Crystal record: GaAl5P5Sb (P3m1)

GaAl5P5Sb was derived from GaAl5As5Sb (P3m1; itself made from AlAs by substitution) by replacing As by P.

How was it computed?
We optimised the atoms and lattice with plane-wave r2SCAN in our DFT code, keeping the symmetry. We then ran the hybrid HSE06 (our DFT code) on the result.

Computing times, on virtual CPUs of a shared AMD EPYC server
Method | k-points | One run
r2SCAN (our DFT code) | 9×9×2 | 40 s on 1 CPU
r2SCAN (VASP) | 9×9×2 | not given
SCAN (VASP) | 9×9×2 | not given
mBEEF (VASP) | 9×9×2 | not given
HISS (our DFT code) | 5×5×1 | 63 s on 1 CPU
HSE06 (our DFT code) | 9×9×2 | 2.1 min on 6 CPUs
One run is the wall time to compute the 12-atom cell from scratch, at fixed geometry with those k-points, plus any analysis of its bands, orbitals and charges, which differs between methods.

Spin-orbit coupling is left out of the properties listed below, though the crystal holds Sb. The formation energy's elemental references include orthorhombic P. For the thermal conductivity, force constants were fitted to randomly displaced supercells, with k-meshes of their own, for the phonons' Boltzmann equation with three-phonon, four-phonon and isotope scattering. The crystal is perfect, ordered and at its 0 K volume, and conduction and scattering by electrons are left out. With r2SCAN or PBEsol, half of about 90 measured crystals came within a fifth and nine in ten within a factor of 2, not counting the softest and most anharmonic, for which no value is given. Where a gap was too narrow for Born charges, long-range dipole forces are left out, which in tests changed a value by up to about 10%. A random alloy can conduct several times less than an ordered one, and tens of times less if its masses differ widely. A learned potential lacks long-range dipole forces, and is typically 10 to 25% from DFT.

What does the calculation predict?
Method | Band gap (eV) | Formation energy (eV/atom) | Volume per atom (Å³) | Mean lattice thermal conductivity at 300 K (W/(m K))
r2SCAN | 0.23 | −0.586 | 21.82 | 29.3
HSE06 | 0.53 | n/a | n/a | n/a

PBEsol in our DFT code disagrees on the mean lattice thermal conductivity at 300 K, giving 20.0 W/(m K). The machine-learned potential PET-OMat-S disagrees on the mean lattice thermal conductivity at 300 K, giving 21.0 W/(m K).

What is known of its stability?
At 0 K, r2SCAN finds no imaginary vibration at the zone centre.

Where are the atoms?
The crystal is trigonal (P3m1). Its primitive cell in POSCAR format:
GaAl5P5Sb
1.0
3.9483 0 0
-1.9741 3.4193 0
0 0 19.3975
Al Ga P Sb
5 1 5 1
Direct
0 0 0.0079
0.6667 0.3333 0.8471
0 0 0.4924
0.6667 0.3333 0.331
0.3333 0.6667 0.1695
0.3333 0.6667 0.6536
0.6667 0.3333 0.9691
0 0 0.6146
0.6667 0.3333 0.4535
0.3333 0.6667 0.2919
0 0 0.1304
0.3333 0.6667 0.789